Trigonal In2Ga3AsN6 from first principles

In2Ga3AsN6 was derived from In2Ga3AlN6 (P3m1; itself made from InGaN2 by substitution) by replacing Al by As.

Method
Structure relaxed by PBEsol in the program VASP. Relaxed separately: the machine-learned potential PET-OMAD-S.

Computing times, on virtual CPUs of a shared server
Method | k-points | One run
PBEsol (VASP) | 12×12×2 | 4.5 min on 1 CPU
PET-OMAD-S | n/a | under 1 s on 1 CPU
One run is the wall time to compute the 12-atom cell from scratch, at fixed geometry with those k-points, plus any analysis of its bands, orbitals and charges, which differs between methods.

A machine-learned potential finds that this structure, once disturbed, distorts and gains at least 64 meV per atom. The density of states is a broadened average over interpolated bands, and can be 20% or more from the value at the Fermi level itself.

Properties
Method | Formation energy (eV/atom) | Volume per atom (Å³) | Bulk modulus (GPa) | Density of states within 0.4 eV of E_F (states/eV per atom)
PBEsol | −0.082 | 13.25 | n/a | 0.08
PET-OMAD-S | −0.070 | 13.24 | 142 | n/a

It has no band gap in PBEsol, and the states at the Fermi level are mainly N p and N s. The tight-binding model GFN1-xTB disagrees on the volume per atom, giving 14.80 Å³.

Stability
At 0 K, PET-OMAD-S finds it unstable, with imaginary vibration in a supercell of 48 atoms (down to 610i cm⁻¹).

Structure
{"space_group": "P3m1 (No. 156)", "abc_angstrom": [3.406, 3.406, 15.822], "angles": [90, 90, 120], "sites": [["N", "1a", 0, 0, 0.0582], ["N", "1b", 0.3333, 0.6667, 0.2159], ["N", "1a", 0, 0, 0.3591], ["N", "1b", 0.3333, 0.6667, 0.5221], ["N", "1a", 0, 0, 0.7107], ["N", "1b", 0.3333, 0.6667, 0.869], ["As", "1b", 0.3333, 0.6667, 0.3377], ["Ga", "1a", 0, 0, 0.1785], ["Ga", "1a", 0, 0, 0.4892], ["Ga", "1a", 0, 0, 0.8331], ["In", "1b", 0.3333, 0.6667, 0.662], ["In", "1b", 0.3333, 0.6667, 0.006]]}